Relaxed structures: GaAlP2

In GaAlP2, every P atom was replaced by As or Sb. Each began in the structure of GaAlP2, and the atoms and the lattice relaxed within its symmetry.

GaAlP2 (Pmm2), relaxed in r2SCAN:
{"group": "Pmm2", "cell": {"a": 3.866, "b": 11.6, "c": 5.462}, "sites": [["Al", "1a", 0, 0, 0.9998], ["Al", "2h", 0.5, 0.1673, 0.4997], ["Ga", "1d", 0.5, 0.5, 0.5005], ["Ga", "2g", 0, 0.3342, 0], ["P", "1b", 0, 0.5, 0.251], ["P", "1c", 0.5, 0, 0.7493], ["P", "2g", 0, 0.1672, 0.2496], ["P", "2h", 0.5, 0.3338, 0.7503]]}

GaAlP2 (Pmm2), relaxed in PBEsol:
{"group": "Pmm2", "cell": {"a": 3.858, "b": 11.581, "c": 5.45}, "sites": [["Al", "1a", 0, 0, 0.0001], ["Al", "2h", 0.5, 0.1674, 0.4998], ["Ga", "1d", 0.5, 0.5, 0.5003], ["Ga", "2g", 0, 0.3344, 0.9999], ["P", "1b", 0, 0.5, 0.2511], ["P", "1c", 0.5, 0, 0.7492], ["P", "2g", 0, 0.1675, 0.2493], ["P", "2h", 0.5, 0.3341, 0.7506]]}

GaAlP2 (Pmm2), relaxed in r2SCAN+D4:
{"group": "Pmm2", "cell": {"a": 3.852, "b": 11.56, "c": 5.443}, "sites": [["Al", "1a", 0, 0, 0.9999], ["Al", "2h", 0.5, 0.1673, 0.4998], ["Ga", "1d", 0.5, 0.5, 0.5004], ["Ga", "2g", 0, 0.3343, 0], ["P", "1b", 0, 0.5, 0.251], ["P", "1c", 0.5, 0, 0.7492], ["P", "2g", 0, 0.1673, 0.2496], ["P", "2h", 0.5, 0.3339, 0.7504]]}

GaAlAs2 (Pmm2), relaxed in r2SCAN:
{"group": "Pmm2", "cell": {"a": 4.013, "b": 12.041, "c": 5.667}, "sites": [["Al", "1a", 0, 0, 0.9993], ["Al", "2h", 0.5, 0.1669, 0.4994], ["As", "1b", 0, 0.5, 0.251], ["As", "1c", 0.5, 0, 0.7493], ["As", "2g", 0, 0.1667, 0.2499], ["As", "2h", 0.5, 0.3334, 0.7501], ["Ga", "1d", 0.5, 0.5, 0.501], ["Ga", "2g", 0, 0.3339, 0.0003]]}

GaAlAs2 (Pmm2), relaxed in PBEsol:
{"group": "Pmm2", "cell": {"a": 4.01, "b": 12.034, "c": 5.659}, "sites": [["Al", "1a", 0, 0, 0.9996], ["Al", "2h", 0.5, 0.1671, 0.4995], ["As", "1b", 0, 0.5, 0.2511], ["As", "1c", 0.5, 0, 0.7492], ["As", "2g", 0, 0.167, 0.2496], ["As", "2h", 0.5, 0.3336, 0.7503], ["Ga", "1d", 0.5, 0.5, 0.5008], ["Ga", "2g", 0, 0.3341, 0.0002]]}

GaAlAs2 (Pmm2), relaxed in r2SCAN+D4:
{"group": "Pmm2", "cell": {"a": 3.998, "b": 11.997, "c": 5.646}, "sites": [["Al", "1a", 0, 0, 0.9993], ["Al", "2h", 0.5, 0.167, 0.4994], ["As", "1b", 0, 0.5, 0.2511], ["As", "1c", 0.5, 0, 0.7492], ["As", "2g", 0, 0.1668, 0.2498], ["As", "2h", 0.5, 0.3334, 0.7501], ["Ga", "1d", 0.5, 0.5, 0.501], ["Ga", "2g", 0, 0.334, 0.0003]]}

GaAlSb2 (Pmm2), relaxed in PBEsol:
{"group": "Pmm2", "cell": {"a": 4.344, "b": 13.033, "c": 6.116}, "sites": [["Al", "1a", 0, 0, 0.9995], ["Al", "2h", 0.5, 0.1679, 0.4995], ["Ga", "1d", 0.5, 0.5, 0.5009], ["Ga", "2g", 0, 0.335, 0.0002], ["Sb", "1b", 0, 0.5, 0.2523], ["Sb", "1c", 0.5, 0, 0.7481], ["Sb", "2g", 0, 0.1681, 0.2482], ["Sb", "2h", 0.5, 0.3346, 0.7517]]}

GaAlSb2 (Pmm2), relaxed in r2SCAN+D4:
{"group": "Pmm2", "cell": {"a": 4.34, "b": 13.021, "c": 6.119}, "sites": [["Al", "1a", 0, 0, 0.9992], ["Al", "2h", 0.5, 0.1679, 0.4994], ["Ga", "1d", 0.5, 0.5, 0.5011], ["Ga", "2g", 0, 0.3349, 0.0003], ["Sb", "1b", 0, 0.5, 0.2523], ["Sb", "1c", 0.5, 0, 0.748], ["Sb", "2g", 0, 0.1679, 0.2483], ["Sb", "2h", 0.5, 0.3345, 0.7516]]}

GaAlAs2 (Pmm2), held on the lattice of GaAlP2, relaxed in r2SCAN:
{"group": "Pmm2", "cell": {"a": 3.866, "b": 11.6, "c": 5.462}, "sites": [["Al", "1a", 0, 0, 0.9995], ["Al", "2h", 0.5, 0.167, 0.4994], ["As", "1b", 0, 0.5, 0.2513], ["As", "1c", 0.5, 0, 0.7491], ["As", "2g", 0, 0.167, 0.2496], ["As", "2h", 0.5, 0.3334, 0.7503], ["Ga", "1d", 0.5, 0.5, 0.501], ["Ga", "2g", 0, 0.3341, 0.0002]]}

GaAlAs2 (Pmm2), held on the lattice of GaAlP2, relaxed in PBEsol:
{"group": "Pmm2", "cell": {"a": 3.858, "b": 11.581, "c": 5.45}, "sites": [["Al", "1a", 0, 0, 0.9999], ["Al", "2h", 0.5, 0.1671, 0.4996], ["As", "1b", 0, 0.5, 0.2514], ["As", "1c", 0.5, 0, 0.7492], ["As", "2g", 0, 0.1673, 0.2493], ["As", "2h", 0.5, 0.3337, 0.7504], ["Ga", "1d", 0.5, 0.5, 0.5008], ["Ga", "2g", 0, 0.3343, 0]]}

GaAlAs2 (Pmm2), held on the lattice of GaAlP2, relaxed in r2SCAN+D4:
{"group": "Pmm2", "cell": {"a": 3.852, "b": 11.56, "c": 5.443}, "sites": [["Al", "1a", 0, 0, 0.9995], ["Al", "2h", 0.5, 0.167, 0.4995], ["As", "1b", 0, 0.5, 0.2514], ["As", "1c", 0.5, 0, 0.7491], ["As", "2g", 0, 0.167, 0.2496], ["As", "2h", 0.5, 0.3335, 0.7503], ["Ga", "1d", 0.5, 0.5, 0.501], ["Ga", "2g", 0, 0.3341, 0.0002]]}
